Relaxed structures: RuAl2

In RuAl2, every Al atom was replaced by Ga or In. Each began in the structure of RuAl2, and the atoms and the lattice relaxed within its symmetry.

RuAl2 (Fddd), relaxed in MS1 (VASP):
{"group": "Fddd", "origin": 2, "cell": {"a": 4.721, "b": 7.993, "c": 8.786}, "sites": [["Al", "16f", 0.125, 0.2961, 0.125], ["Ru", "8b", 0.125, 0.125, 0.625]]}

RuGa2 (Fddd), relaxed in LDA (GPAW):
{"group": "Fddd", "origin": 2, "cell": {"a": 4.688, "b": 8.084, "c": 8.602}, "sites": [["Ga", "16f", 0.125, 0.2949, 0.125], ["Ru", "8b", 0.125, 0.125, 0.625]]}

RuIn2 (Fddd), relaxed in LDA (GPAW):
{"group": "Fddd", "origin": 2, "cell": {"a": 5.123, "b": 8.702, "c": 9.37}, "sites": [["In", "16f", 0.125, 0.3, 0.125], ["Ru", "8b", 0.125, 0.125, 0.625]]}

RuIn2 (Fddd), relaxed in MS1 (VASP):
{"group": "Fddd", "origin": 2, "cell": {"a": 5.197, "b": 8.825, "c": 9.49}, "sites": [["In", "16f", 0.125, 0.3001, 0.125], ["Ru", "8b", 0.125, 0.125, 0.625]]}

RuGa2 (Fddd), held on the lattice of RuAl2, relaxed in r2SCAN (VASP):
{"group": "Fddd", "origin": 2, "cell": {"a": 4.704, "b": 7.977, "c": 8.782}, "sites": [["Ga", "16f", 0.125, 0.2938, 0.125], ["Ru", "8b", 0.125, 0.125, 0.625]]}

RuGa2 (Fddd), held on the lattice of RuAl2, relaxed in PBEsol (VASP):
{"group": "Fddd", "origin": 2, "cell": {"a": 4.701, "b": 7.976, "c": 8.772}, "sites": [["Ga", "16f", 0.125, 0.294, 0.125], ["Ru", "8b", 0.125, 0.125, 0.625]]}

RuGa2 (Fddd), held on the lattice of RuAl2, relaxed in LDA (GPAW):
{"group": "Fddd", "origin": 2, "cell": {"a": 4.668, "b": 7.926, "c": 8.709}, "sites": [["Ga", "16f", 0.125, 0.2945, 0.125], ["Ru", "8b", 0.125, 0.125, 0.625]]}

RuGa2 (Fddd), held on the lattice of RuAl2, relaxed in MS1 (VASP):
{"group": "Fddd", "origin": 2, "cell": {"a": 4.721, "b": 7.993, "c": 8.787}, "sites": [["Ga", "16f", 0.125, 0.2951, 0.125], ["Ru", "8b", 0.125, 0.125, 0.625]]}
